Relaxed structures: Cs2PtH6

In Cs2PtH6, every Cs atom was replaced by Na, K or Rb. Each began in the structure of Cs2PtH6, and the atoms and the lattice relaxed within its symmetry.

K2PtH6 (Fm-3m), relaxed in PBEsol (Quantum ESPRESSO):
{"group": "Fm-3m", "cell": {"a": 8.03}, "sites": [["H", "24e", 0, 0, 0.2048], ["K", "8c", 0.25, 0.25, 0.25], ["Pt", "4a", 0, 0, 0]]}

Rb2PtH6 (Fm-3m), held on the lattice of Cs2PtH6, relaxed in PBEsol (Quantum ESPRESSO):
{"group": "Fm-3m", "cell": {"a": 8.844}, "sites": [["H", "24e", 0, 0, 0.1864], ["Pt", "4a", 0, 0, 0], ["Rb", "8c", 0.25, 0.25, 0.25]]}
